Relaxed structures from a DFT study of 2H-WS2 (P63/mmc) with P on 2.08% of the S sites (7.7×10²⁰ cm⁻³); bulk layered crystal, periodic array of neutral dopants, at the undoped r2SCAN+rVV10 lattice

They can include metastable forms, forms that only their symmetry keeps from distorting, and reference structures, such as a clean host or a free molecule. Many lattices were held, and may come from another functional.

A doped cell (1 P, 47 S and 24 W atoms), relaxed in r2SCAN+rVV10 on the undoped crystal's lattice:
72
Lattice="0 -10.9829 0 -9.5115 -5.4914 0 0 0 -12.4942" pbc="T T T"
S -6.342 -12.817 -10.928
S -7.927 -10.072 -10.929
S -4.757 -10.072 -10.928
S -1.586 -10.072 -10.928
S -6.342 -7.326 -10.927
S -3.17 -7.325 -10.928
S 0 -7.325 -10.927
S -7.927 -4.581 -10.928
S -4.756 -4.58 -10.928
S -1.586 -4.58 -10.928
S -3.17 -1.835 -10.928
S -0.001 -1.835 -10.929
W -7.927 -11.901 -9.361
W -4.756 -11.902 -9.362
W -6.343 -9.157 -9.361
W -3.171 -9.156 -9.363
W -0.001 -9.156 -9.362
W -7.928 -6.411 -9.362
W -4.756 -6.411 -9.362
W -1.586 -6.409 -9.361
W -6.342 -3.665 -9.362
W -3.17 -3.665 -9.361
W 0 -3.665 -9.362
W -1.585 -0.92 -9.362
S -6.342 -12.817 -7.797
S -7.929 -10.07 -7.795
S -4.756 -10.072 -7.797
S -1.586 -10.072 -7.798
S -6.342 -7.326 -7.797
S -3.171 -7.326 -7.798
S 0 -7.325 -7.797
S -7.927 -4.58 -7.798
S -4.756 -4.58 -7.797
S -1.583 -4.578 -7.795
S -3.171 -1.835 -7.797
S -0.001 -1.837 -7.795
S -9.507 -14.651 -4.69
S -7.925 -11.895 -4.69
S -4.759 -11.892 -4.69
S -3.166 -9.15 -4.689
P -9.507 -9.15 -4.739
S -6.339 -9.148 -4.69
S -7.921 -6.408 -4.69
S -4.744 -6.401 -4.69
S -1.578 -6.404 -4.69
S -6.337 -3.659 -4.689
S -3.163 -3.657 -4.69
S -1.581 -0.917 -4.69
W -9.507 -12.822 -3.13
W -6.339 -12.812 -3.126
W -3.174 -12.807 -3.131
W -7.93 -10.061 -3.133
W -4.752 -10.063 -3.126
W -1.583 -10.068 -3.126
W -9.507 -7.33 -3.133
W -6.328 -7.315 -3.13
W -3.163 -7.32 -3.126
W -7.92 -4.577 -3.125
W -4.75 -4.572 -3.126
W -1.572 -4.57 -3.133
S -9.507 -14.647 -1.563
S -7.928 -11.903 -1.566
S -4.756 -11.894 -1.564
S -1.59 -11.899 -1.567
S -9.506 -9.151 -1.561
S -3.166 -9.151 -1.564
S -6.334 -9.142 -1.566
S -7.913 -6.408 -1.566
S -4.747 -6.402 -1.564
S -1.574 -6.411 -1.567
S -6.336 -3.659 -1.564
S -3.168 -3.65 -1.567
